Relaxed structures from a DFT study of B on Si's site in SiC (F-43m)

They can include metastable forms, forms that only their symmetry keeps from distorting, and reference structures, such as a clean host or a free molecule. Many lattices were held, and may come from another functional.

A supercell with the defect (1 B, 32 C and 31 Si atoms, charge -1), relaxed in r2SCAN:
64
Lattice="0 8.7081 0 -8.7081 0 0 0 0 8.7081" pbc="T T T"
B -8.707 0.001 -0.001
Si -6.562 2.146 0.004
Si -2.144 6.564 0.004
C -7.686 1.022 1.024
C -1.024 7.684 1.024
C -3.265 1.087 1.089
C -5.452 3.256 1.087
C -1.089 3.264 1.089
C -7.621 5.443 1.089
C -3.258 5.45 1.087
C -5.444 7.619 1.089
Si -6.563 0.006 2.144
Si -8.702 2.146 2.144
Si -0.004 6.564 2.144
Si -2.144 8.704 2.144
Si -4.355 2.174 2.172
Si -6.534 4.354 2.172
Si -2.172 4.356 2.172
Si -4.352 6.536 2.172
C -5.452 1.085 3.258
C -1.089 1.087 3.265
C -7.623 3.256 3.258
C -3.266 3.264 3.266
C -5.444 5.442 3.266
C -1.087 5.45 3.258
C -7.621 7.619 3.265
C -3.258 7.622 3.258
Si -8.707 0.001 4.353
Si -4.353 0.001 4.353
Si -6.534 2.174 4.352
Si -2.172 2.174 4.355
Si -8.707 4.355 4.353
Si -4.353 4.355 4.353
Si -6.534 6.536 4.355
Si -2.172 6.536 4.352
C -7.621 1.087 5.444
C -5.444 3.264 5.444
C -3.266 5.442 5.444
C -1.089 7.619 5.444
C -3.258 1.085 5.452
C -1.087 3.256 5.452
C -7.623 5.45 5.452
C -5.452 7.622 5.452
Si -4.352 2.174 6.534
Si -6.534 4.356 6.534
Si -2.172 4.354 6.534
Si -4.355 6.536 6.534
Si -2.144 0.006 6.563
Si -0.004 2.146 6.562
Si -8.702 6.564 6.563
Si -6.562 8.704 6.562
C -5.444 1.087 7.621
C -7.621 3.264 7.621
C -3.258 3.256 7.623
C -1.089 5.443 7.621
C -5.452 5.45 7.623
C -3.265 7.619 7.621
C -1.024 1.022 7.686
C -7.686 7.684 7.686
Si -4.353 0.001 8.707
Si -2.144 2.146 8.702
Si -8.707 4.355 8.707
Si -4.353 4.355 8.707
Si -6.562 6.564 8.702

A supercell with the defect (1 B, 108 C and 107 Si atoms, charge -1), relaxed in r2SCAN:
216
Lattice="0 13.0622 0 -13.0622 0 0 0 0 13.0622" pbc="T T T"
Si -8.716 0 0
Si -4.346 0 0
B 0.001 0.001 -0.001
Si -10.922 2.141 0.005
Si -6.531 2.175 0
Si -8.717 4.345 0.001
Si -4.345 4.345 -0.001
Si 0 4.346 0
Si -10.887 6.531 0
Si -6.531 6.531 0
Si -2.175 6.531 0
Si -8.717 8.718 -0.001
Si -4.345 8.718 0
Si 0 8.716 0
Si -6.531 10.888 0
Si -2.14 10.922 0.005
C -12.042 1.02 1.021
C -1.02 12.042 1.02
C -7.621 1.088 1.088
C -3.263 1.088 1.088
C -9.81 3.252 1.085
C -5.441 3.264 1.088
C -1.088 3.263 1.088
C -11.975 5.442 1.088
C -7.623 5.439 1.087
C -3.264 5.441 1.088
C -9.799 7.621 1.088
C -5.44 7.623 1.087
C -1.088 7.62 1.088
C -11.974 9.799 1.088
C -7.621 9.798 1.088
C -3.252 9.81 1.084
C -9.799 11.974 1.088
C -5.442 11.974 1.088
Si -10.921 0.005 2.14
Si -13.057 2.141 2.14
Si -0.005 10.922 2.14
Si -2.14 13.057 2.14
Si -6.531 0 2.175
Si -8.717 2.173 2.173
Si -4.347 2.172 2.172
Si -10.889 4.345 2.173
Si -2.172 4.347 2.172
Si -6.531 4.352 2.175
Si -8.711 6.531 2.175
Si -4.351 6.532 2.175
Si 0 6.531 2.175
Si -10.89 8.715 2.172
Si -6.531 8.711 2.175
Si -2.173 8.717 2.173
Si -8.715 10.89 2.172
Si -4.345 10.889 2.173
C -9.81 1.084 3.253
C -5.441 1.088 3.264
C -1.088 1.088 3.263
C -11.978 3.252 3.253
C -7.622 3.263 3.263
C -3.265 3.265 3.265
C -9.799 5.44 3.263
C -5.442 5.442 3.264
C -1.088 5.441 3.264
C -11.974 7.621 3.264
C -7.62 7.62 3.264
C -3.263 7.622 3.263
C -9.798 9.798 3.265
C -5.441 9.799 3.263
C -1.084 9.81 3.252
C -11.974 11.974 3.263
C -7.621 11.974 3.264
C -3.252 11.978 3.252
Si -8.717 0.001 4.345
Si -4.345 -0.001 4.345
Si 0 0 4.346
Si -10.889 2.173 4.345
Si -2.172 2.172 4.347
Si 0.001 4.345 4.345
Si -0.001 8.718 4.345
Si -10.89 10.89 4.347
Si -2.173 10.889 4.345
Si -6.531 2.175 4.351
Si -8.71 4.352 4.352
Si -4.352 4.352 4.352
Si -10.887 6.531 4.351
Si -6.531 6.531 4.353
Si -2.175 6.532 4.351
Si -8.71 8.71 4.352
Si -4.352 8.71 4.352
Si -6.531 10.887 4.351
C -11.975 1.088 5.442
C -7.623 1.087 5.44
C -3.264 1.088 5.441
C -9.799 3.263 5.441
C -5.442 3.264 5.442
C -1.088 3.264 5.441
C -11.975 5.439 5.44
C -7.62 5.442 5.442
C -3.264 5.442 5.442
C -9.798 7.62 5.442
C -5.442 7.62 5.442
C -1.087 7.623 5.44
C -11.974 9.798 5.441
C -7.62 9.798 5.442
C -3.263 9.799 5.441
C -9.799 11.974 5.441
C -5.44 11.975 5.44
C -1.088 11.974 5.442
Si -10.887 0 6.531
Si -6.531 0 6.531
Si -2.175 0 6.531
Si -8.711 2.175 6.531
Si -4.351 2.175 6.531
Si 0 2.175 6.531
Si -10.887 4.351 6.531
Si -6.531 4.353 6.531
Si -2.175 4.352 6.531
Si -8.71 6.531 6.531
Si -4.353 6.531 6.531
Si 0 6.531 6.531
Si -10.887 8.711 6.531
Si -6.531 8.71 6.531
Si -2.175 8.711 6.531
Si -8.711 10.887 6.531
Si -4.351 10.887 6.531
Si 0 10.888 6.531
C -9.799 1.088 7.621
C -5.44 1.087 7.623
C -1.088 1.088 7.621
C -11.974 3.264 7.621
C -7.62 3.264 7.62
C -3.263 3.263 7.622
C -9.798 5.442 7.62
C -5.442 5.442 7.62
C -1.087 5.439 7.623
C -11.975 7.623 7.623
C -7.62 7.62 7.62
C -3.264 7.62 7.62
C -9.799 9.799 7.622
C -5.442 9.798 7.62
C -1.088 9.798 7.621
C -11.975 11.974 7.621
C -7.623 11.975 7.623
C -3.264 11.974 7.621
Si -8.717 -0.001 8.717
Si -4.345 0.001 8.717
Si 0 0 8.716
Si -10.89 2.172 8.715
Si -6.531 2.175 8.711
Si -2.173 2.173 8.717
Si -0.001 4.345 8.717
Si -8.71 4.352 8.71
Si -4.352 4.352 8.71
Si -10.887 6.531 8.711
Si -6.531 6.531 8.71
Si -2.175 6.531 8.711
Si -8.71 8.71 8.71
Si -4.352 8.71 8.71
Si 0.001 8.718 8.717
Si -10.889 10.889 8.717
Si -6.531 10.887 8.711
Si -2.172 10.89 8.715
C -11.974 1.088 9.799
C -7.621 1.088 9.799
C -3.253 1.084 9.81
C -9.798 3.264 9.798
C -5.441 3.263 9.799
C -1.085 3.252 9.81
C -11.974 5.441 9.799
C -7.62 5.442 9.798
C -3.263 5.44 9.799
C -9.799 7.621 9.799
C -5.442 7.62 9.798
C -1.088 7.621 9.799
C -11.978 9.81 9.81
C -7.622 9.799 9.799
C -3.265 9.797 9.798
C -9.81 11.978 9.81
C -5.441 11.974 9.799
C -1.088 11.974 9.799
Si -6.531 0 10.887
Si -2.14 0.005 10.921
Si -0.005 2.141 10.922
Si -8.715 2.172 10.89
Si -4.345 2.173 10.889
Si -10.89 4.347 10.89
Si -2.173 4.345 10.889
Si -6.531 4.351 10.887
Si -8.711 6.531 10.887
Si -4.351 6.531 10.887
Si 0 6.531 10.887
Si -10.889 8.717 10.889
Si -6.531 8.711 10.887
Si -2.172 8.715 10.89
Si -13.057 10.922 10.921
Si -8.717 10.889 10.889
Si -4.347 10.89 10.89
Si -10.922 13.057 10.922
C -1.021 1.02 12.042
C -9.799 1.088 11.974
C -5.442 1.088 11.975
C -11.974 3.263 11.974
C -7.621 3.264 11.974
C -3.253 3.252 11.978
C -9.799 5.441 11.974
C -5.44 5.439 11.975
C -1.088 5.442 11.975
C -11.975 7.62 11.975
C -7.623 7.622 11.975
C -3.264 7.621 11.974
C -9.81 9.81 11.978
C -5.441 9.798 11.974
C -1.088 9.799 11.974
C -12.042 12.041 12.042
C -7.621 11.974 11.975
C -3.263 11.974 11.974
Si -2.14 2.141 13.057
Si -10.921 10.922 13.057

A supercell with the defect (1 B, 32 C and 31 Si atoms, charge -1), relaxed in HSE06 with r2SCAN's correction to the forces for the k-mesh:
64
Lattice="0 8.6873 0 -8.6873 0 0 0 0 8.6873" pbc="T T T"
Si -6.548 2.14 0.004
Si -2.138 6.549 0.004
C -7.671 1.016 1.018
C -1.018 7.669 1.018
C -3.258 1.085 1.087
C -5.44 3.248 1.084
C -1.087 3.256 1.087
C -7.603 5.43 1.087
C -3.249 5.438 1.084
C -5.431 7.601 1.087
Si -6.548 0.006 2.138
Si -8.681 2.14 2.138
Si -0.004 6.549 2.138
Si -2.138 8.683 2.138
Si -4.344 2.168 2.167
Si -6.519 4.343 2.167
Si -2.167 4.346 2.167
Si -4.341 6.521 2.167
C -5.44 1.082 3.249
C -7.605 3.248 3.249
C -1.084 5.438 3.249
C -3.249 7.604 3.249
C -1.087 1.085 3.258
C -3.258 3.256 3.258
C -5.431 5.429 3.258
C -7.603 7.601 3.258
Si -8.686 0.001 4.343
Si -4.343 0.001 4.343
Si -6.519 2.168 4.341
Si -2.167 2.168 4.344
Si -8.686 4.345 4.343
Si -4.343 4.345 4.343
Si -6.519 6.521 4.344
Si -2.167 6.521 4.341
C -7.603 1.085 5.431
C -3.249 1.082 5.44
C -1.084 3.248 5.44
C -5.431 3.256 5.431
C -7.605 5.438 5.44
C -3.258 5.429 5.431
C -5.44 7.604 5.44
C -1.087 7.601 5.431
Si -2.138 0.006 6.548
Si -0.004 2.14 6.548
Si -4.341 2.168 6.519
Si -6.519 4.346 6.519
Si -2.167 4.343 6.519
Si -8.681 6.55 6.548
Si -4.344 6.521 6.519
Si -6.548 8.683 6.548
C -5.431 1.085 7.603
C -3.249 3.248 7.605
C -7.603 3.256 7.603
C -5.44 5.438 7.605
C -1.087 5.43 7.603
C -3.258 7.601 7.603
C -1.018 1.016 7.671
C -7.671 7.669 7.671
B -8.686 0.001 8.686
Si -4.343 0.001 8.686
Si -2.138 2.14 8.681
Si -8.686 4.345 8.686
Si -4.343 4.345 8.686
Si -6.548 6.55 8.681

A supercell with the defect (1 B, 32 C and 31 Si atoms, charge -1), relaxed in PBEsol with r2SCAN's correction to the forces for the k-mesh:
64
Lattice="0 8.7165 0 -8.7165 0 0 0 0 8.7165" pbc="T T T"
Si -6.571 2.146 0.005
Si -2.144 6.573 0.005
C -7.702 1.015 1.017
C -1.016 7.7 1.016
C -3.269 1.088 1.09
C -5.459 3.258 1.087
C -1.09 3.267 1.09
C -7.628 5.448 1.09
C -3.26 5.457 1.087
C -5.45 7.626 1.09
Si -6.571 0.007 2.144
Si -8.71 2.146 2.144
Si -0.005 6.573 2.144
Si -2.144 8.712 2.144
Si -4.359 2.176 2.174
Si -6.541 4.358 2.174
Si -2.174 4.361 2.174
Si -4.356 6.543 2.174
C -5.459 1.085 3.26
C -1.09 1.088 3.269
C -7.631 3.258 3.26
C -3.269 3.267 3.269
C -5.45 5.448 3.269
C -1.087 5.457 3.26
C -7.628 7.626 3.269
C -3.26 7.63 3.26
Si -8.716 0.001 4.357
Si -4.357 0.001 4.357
Si -6.541 2.176 4.356
Si -2.174 2.176 4.359
Si -8.716 4.359 4.357
Si -4.357 4.359 4.357
Si -6.541 6.543 4.359
Si -2.174 6.543 4.356
C -5.45 3.267 5.45
C -3.269 5.448 5.45
C -1.09 7.626 5.45
C -7.628 1.088 5.45
C -3.26 1.085 5.459
C -1.087 3.258 5.459
C -7.631 5.457 5.459
C -5.459 7.629 5.459
Si -4.356 2.176 6.541
Si -6.541 4.36 6.541
Si -2.174 4.358 6.541
Si -4.359 6.543 6.541
Si -2.144 0.007 6.571
Si -0.005 2.146 6.571
Si -8.71 6.572 6.571
Si -6.571 8.711 6.571
C -5.45 1.088 7.628
C -7.628 3.266 7.628
C -3.26 3.258 7.631
C -1.09 5.448 7.628
C -5.459 5.457 7.631
C -3.269 7.626 7.628
C -1.017 1.015 7.702
C -7.702 7.699 7.702
B -8.715 0.002 8.715
Si -4.357 0.001 8.716
Si -2.144 2.146 8.71
Si -8.716 4.359 8.716
Si -4.357 4.359 8.716
Si -6.571 6.572 8.71
